Relaxed structures: TaMoS4

In TaMoS4, one S atom in 16 (next to 3 Mo) was replaced by Cl, As or I. All runs used one cell of 24 atoms, in which the atoms and the lattice relaxed.

TaMoS4 (P-6m2), relaxed in optB88-vdW (CP2K):
{"group": "P-6m2", "cell": {"a": 3.265, "c": 12.288}, "sites": [["Mo", "1d", "1/3", "2/3", 0.5], ["S", "2h", "1/3", "2/3", 0.129], ["S", "2i", "2/3", "1/3", 0.3741], ["Ta", "1e", "2/3", "1/3", 0]]}

Cl substituting for S (next to 3 Mo) in TaMoS4 (P-6m2), 1 in 16, relaxed in r2SCAN+D3(BJ) (VASP):
{"group": "P3m1", "cell": {"a": 6.51, "c": 12.125}, "sites": [["Cl", "1a", 0, 0, 0.367], ["Mo", "1b", "1/3", "2/3", 0.5016], ["Mo", "3d", 0.3388, 0.1694, 0.4998], ["S", "1a", 0, 0, 0.6226], ["S", "1b", "1/3", "2/3", 0.1334], ["S", "1b", "1/3", "2/3", 0.8672], ["S", "3d", 0.0008, 0.5004, 0.3749], ["S", "3d", 0.3354, 0.1677, 0.8721], ["S", "3d", 0.3356, 0.1678, 0.1286], ["S", "3d", 0.5019, 0.0039, 0.627], ["Ta", "1a", 0, 0, 0.0003], ["Ta", "3d", 0.0097, 0.5048, 0.0002]]}

Cl substituting for S (next to 3 Mo) in TaMoS4 (P-6m2), 1 in 16, relaxed in rev-vdW-DF2 (VASP):
{"group": "P3m1", "cell": {"a": 6.496, "c": 12.101}, "sites": [["Cl", "1a", 0, 0, 0.3661], ["Mo", "1b", "1/3", "2/3", 0.5016], ["Mo", "3d", 0.338, 0.169, 0.4998], ["S", "1a", 0, 0, 0.6249], ["S", "1b", "1/3", "2/3", 0.1324], ["S", "1b", "1/3", "2/3", 0.8681], ["S", "3d", 0.0009, 0.5005, 0.373], ["S", "3d", 0.3336, 0.1668, 0.8691], ["S", "3d", 0.334, 0.167, 0.1315], ["S", "3d", 0.5019, 0.0038, 0.6287], ["Ta", "1a", 0, 0, 0.0003], ["Ta", "3d", 0.0016, 0.5008, 0.0002]]}

Cl substituting for S (next to 3 Mo) in TaMoS4 (P-6m2), 1 in 16, relaxed in optB88-vdW (CP2K):
{"group": "P3m1", "cell": {"a": 6.542, "c": 12.174}, "sites": [["Cl", "1a", 0, 0, 0.3654], ["Mo", "1b", "1/3", "2/3", 0.5016], ["Mo", "3d", 0.3388, 0.1694, 0.4998], ["S", "1a", 0, 0, 0.6239], ["S", "1b", "1/3", "2/3", 0.1325], ["S", "1b", "1/3", "2/3", 0.8682], ["S", "3d", 0.0006, 0.5003, 0.3735], ["S", "3d", 0.3346, 0.1673, 0.8713], ["S", "3d", 0.3348, 0.1674, 0.1295], ["S", "3d", 0.5017, 0.0034, 0.6283], ["Ta", "1a", 0, 0, 0.0003], ["Ta", "3d", 0.0061, 0.5031, 0.0003]]}

As substituting for S (next to 3 Mo) in TaMoS4 (P-6m2), 1 in 16, relaxed in r2SCAN+D3(BJ) (VASP):
{"group": "P3m1", "cell": {"a": 6.532, "c": 12.164}, "sites": [["As", "1a", 0, 0, 0.3634], ["Mo", "1b", "1/3", "2/3", 0.4997], ["Mo", "3d", 0.3367, 0.1684, 0.5007], ["S", "1a", 0, 0, 0.6224], ["S", "1b", "1/3", "2/3", 0.1292], ["S", "1b", "1/3", "2/3", 0.8731], ["S", "3d", 0.0032, 0.5016, 0.6255], ["S", "3d", 0.3313, 0.1656, 0.1298], ["S", "3d", 0.3334, 0.1667, 0.8712], ["S", "3d", 0.5002, 0.0003, 0.3763], ["Ta", "1a", 0, 0, 0.9991], ["Ta", "3d", 0.5013, 0.0025, 0.0009]]}

As substituting for S (next to 3 Mo) in TaMoS4 (P-6m2), 1 in 16, relaxed in rev-vdW-DF2 (VASP):
{"group": "P3m1", "cell": {"a": 6.522, "c": 12.122}, "sites": [["As", "1a", 0, 0, 0.3598], ["Mo", "1b", "1/3", "2/3", 0.5001], ["Mo", "3d", 0.337, 0.1685, 0.5008], ["S", "1a", 0, 0, 0.6238], ["S", "1b", "1/3", "2/3", 0.132], ["S", "1b", "1/3", "2/3", 0.8705], ["S", "3d", 0.0027, 0.5013, 0.6274], ["S", "3d", 0.3312, 0.1656, 0.1317], ["S", "3d", 0.3341, 0.1671, 0.8695], ["S", "3d", 0.5002, 0.0004, 0.3746], ["Ta", "1a", 0, 0, 0.9988], ["Ta", "3d", 0.5002, 0.0005, 0.0011]]}

As substituting for S (next to 3 Mo) in TaMoS4 (P-6m2), 1 in 16, relaxed in optB88-vdW (CP2K):
{"group": "P3m1", "cell": {"a": 6.566, "c": 12.22}, "sites": [["As", "1a", 0, 0, 0.3609], ["Mo", "1b", "1/3", "2/3", 0.5007], ["Mo", "3d", 0.337, 0.1685, 0.5015], ["S", "1a", 0, 0, 0.6238], ["S", "1b", "1/3", "2/3", 0.1296], ["S", "1b", "1/3", "2/3", 0.8715], ["S", "3d", 0.0027, 0.5014, 0.6273], ["S", "3d", 0.3319, 0.166, 0.1292], ["S", "3d", 0.3338, 0.1669, 0.8705], ["S", "3d", 0.5001, 0.0002, 0.376], ["Ta", "1a", 0, 0, 0.9985], ["Ta", "3d", 0.5004, 0.0007, 0.0003]]}

I substituting for S (next to 3 Mo) in TaMoS4 (P-6m2), 1 in 16, relaxed in r2SCAN+D3(BJ) (VASP) (doubtful):
{"group": "P3m1", "cell": {"a": 6.537, "c": 12.316}, "sites": [["I", "1a", 0, 0, 0.3458], ["Mo", "1b", "1/3", "2/3", 0.5063], ["Mo", "3d", 0.3412, 0.1706, 0.5051], ["S", "1a", 0, 0, 0.6236], ["S", "1b", "1/3", "2/3", 0.1294], ["S", "1b", "1/3", "2/3", 0.8666], ["S", "3d", 0.0005, 0.5002, 0.3822], ["S", "3d", 0.3358, 0.1679, 0.8719], ["S", "3d", 0.3363, 0.1682, 0.1233], ["S", "3d", 0.5007, 0.0015, 0.6305], ["Ta", "1a", 0, 0, 0.997], ["Ta", "3d", 0.0114, 0.5057, 0.9975]]}

I substituting for S (next to 3 Mo) in TaMoS4 (P-6m2), 1 in 16, relaxed in rev-vdW-DF2 (VASP):
{"group": "P3m1", "cell": {"a": 6.526, "c": 12.296}, "sites": [["I", "1a", 0, 0, 0.3442], ["Mo", "1b", "1/3", "2/3", 0.5061], ["Mo", "3d", 0.3404, 0.1702, 0.5051], ["S", "1a", 0, 0, 0.6257], ["S", "1b", "1/3", "2/3", 0.1299], ["S", "1b", "1/3", "2/3", 0.8662], ["S", "3d", 0.0004, 0.5002, 0.3804], ["S", "3d", 0.3348, 0.1674, 0.8698], ["S", "3d", 0.3357, 0.1678, 0.1255], ["S", "3d", 0.5006, 0.0013, 0.6319], ["Ta", "1a", 0, 0, 0.9972], ["Ta", "3d", 0.0074, 0.5037, 0.9975]]}

I substituting for S (next to 3 Mo) in TaMoS4 (P-6m2), 1 in 16, relaxed in optB88-vdW (CP2K):
{"group": "P3m1", "cell": {"a": 6.575, "c": 12.431}, "sites": [["I", "1a", 0, 0, 0.3436], ["Mo", "1b", "1/3", "2/3", 0.5076], ["Mo", "3d", 0.3414, 0.1707, 0.5066], ["S", "1a", 0, 0, 0.6252], ["S", "1b", "1/3", "2/3", 0.1269], ["S", "1b", "1/3", "2/3", 0.867], ["S", "3d", 0.0002, 0.5001, 0.3831], ["S", "3d", 0.3351, 0.1675, 0.8707], ["S", "3d", 0.336, 0.168, 0.1221], ["S", "3d", 0.5008, 0.0016, 0.6324], ["Ta", "1a", 0, 0, 0.9958], ["Ta", "3d", 0.0082, 0.5041, 0.9964]]}
